Relaxed structures: GaAlAsSb

Films of GaAlAsSb with (11-20) faces were cut to different thicknesses. Each has the bulk's composition, and bare surfaces. Indices refer to the conventional cell of the ordered crystal (R3m). The in-plane lattice was held at the bulk's, and all atoms relaxed.

The (11-20) surface of GaAlAsSb (R3m), 4.2 Å film, relaxed in PBE (VASP):
8
Lattice="7.3404 -0.0013 0 -2.4562 6.9341 0 0 0 15.1232" pbc="T T F"
Sb 5.923 1.009 6.09
As 1.019 4.463 6.404
Al -0.973 3.355 7.327
Ga 1.351 6.772 7.254
Al -2.201 6.822 7.797
Ga 2.579 3.305 7.869
As 2.247 0.996 8.72
Sb 4.695 4.476 9.033

The (11-20) surface of GaAlAsSb (R3m), 6.4 Å film, relaxed in PBE (VASP):
12
Lattice="7.3404 -0.0013 0 -2.4562 6.9341 0 0 0 17.2465" pbc="T T F"
Sb 6.143 0.819 6.144
As 1.234 4.347 6.374
Al -0.95 3.364 6.901
Ga 1.328 6.765 6.97
Al 7.176 0.243 8.623
As 2.251 0.99 8.623
Ga 2.129 3.567 8.623
Sb 4.69 4.474 8.623
Al -0.95 3.364 10.345
Ga 1.328 6.765 10.276
As 1.234 4.347 10.873
Sb 6.143 0.819 11.103

The (11-20) surface of GaAlAsSb (R3m), 8.5 Å film, relaxed in PBE (VASP):
16
Lattice="7.3404 -0.0013 0 -2.4562 6.9341 0 0 0 19.3697" pbc="T T F"
Sb 6.122 0.834 6.032
As 1.245 4.337 6.445
Al -0.909 3.298 7.022
Ga 1.406 6.748 7.08
Al 7.28 0.164 8.386
Ga 2.225 3.503 8.597
As 2.304 0.945 8.658
Sb 4.762 4.435 8.732
Sb 5.99 0.968 10.637
As 1.076 4.412 10.711
Ga 3.453 0.036 10.773
Al 6.052 3.631 10.984
Ga 2.634 3.281 12.289
Al -2.137 6.765 12.348
As 2.473 0.87 12.924
Sb 4.894 4.301 13.337
